Relaxed structures: MgLa2SiO6

In MgLa2SiO6, one Mg atom in 4 was replaced by Li or Au. All runs used one cell of 40 atoms, in which the atoms and the lattice relaxed.

Li substituting for Mg in MgLa2SiO6 (I4/m), 1 in 4, spin-polarized, relaxed in r2SCAN (VASP):
{"group": "I4/m", "cell": {"a": 7.595, "c": 15.247}, "sites": [["La", "16i", 0.2455, 0.2459, 0.1233], ["Li", "2a", 0, 0, 0], ["Mg", "2b", 0, 0, 0.5], ["Mg", "4d", 0, 0.5, 0.25], ["O", "4e", 0, 0, 0.1349], ["O", "4e", 0, 0, 0.3678], ["O", "8g", 0, 0.5, 0.1177], ["O", "8h", 0.0252, 0.2682, 0], ["O", "8h", 0.0267, 0.2649, 0.5], ["O", "16i", 0.0306, 0.7652, 0.2509], ["Si", "4c", 0, 0.5, 0], ["Si", "4e", 0, 0, 0.2516]]}

Li substituting for Mg in MgLa2SiO6 (I4/m), 1 in 4, spin-polarized, relaxed in PBEsol (Quantum ESPRESSO):
{"group": "I4/m", "cell": {"a": 7.566, "c": 15.239}, "sites": [["La", "16i", 0.2454, 0.2461, 0.1233], ["Li", "2a", 0, 0, 0], ["Mg", "2b", 0, 0, 0.5], ["Mg", "4d", 0, 0.5, 0.25], ["O", "4e", 0, 0, 0.1344], ["O", "4e", 0, 0, 0.3679], ["O", "8g", 0, 0.5, 0.1178], ["O", "8h", 0.0307, 0.2673, 0], ["O", "8h", 0.0327, 0.2649, 0.5], ["O", "16i", 0.0365, 0.7651, 0.2507], ["Si", "4c", 0, 0.5, 0], ["Si", "4e", 0, 0, 0.2515]]}

Au substituting for Mg in MgLa2SiO6 (I4/m), 1 in 4, spin-polarized, relaxed in r2SCAN (VASP):
{"group": "I4/m", "cell": {"a": 7.613, "c": 15.752}, "sites": [["Au", "2a", 0, 0, 0], ["La", "16i", 0.2464, 0.7469, 0.1275], ["Mg", "2b", 0, 0, 0.5], ["Mg", "4d", 0, 0.5, 0.25], ["O", "4e", 0, 0, 0.149], ["O", "4e", 0, 0, 0.3711], ["O", "8g", 0, 0.5, 0.1162], ["O", "8h", 0.0525, 0.2692, 0.5], ["O", "8h", 0.0606, 0.2753, 0], ["O", "16i", 0.0335, 0.7637, 0.2578], ["Si", "4c", 0, 0.5, 0], ["Si", "4e", 0, 0, 0.2577]]}

Au substituting for Mg in MgLa2SiO6 (I4/m), 1 in 4, spin-polarized, relaxed in PBEsol (Quantum ESPRESSO):
{"group": "I4/m", "cell": {"a": 7.587, "c": 15.723}, "sites": [["Au", "2a", 0, 0, 0], ["La", "16i", 0.2455, 0.7467, 0.1274], ["Mg", "2b", 0, 0, 0.5], ["Mg", "4d", 0, 0.5, 0.25], ["O", "4e", 0, 0, 0.1485], ["O", "4e", 0, 0, 0.3712], ["O", "8g", 0, 0.5, 0.1163], ["O", "8h", 0.0547, 0.2693, 0.5], ["O", "8h", 0.064, 0.2748, 0], ["O", "16i", 0.0371, 0.7636, 0.2577], ["Si", "4c", 0, 0.5, 0], ["Si", "4e", 0, 0, 0.2577]]}
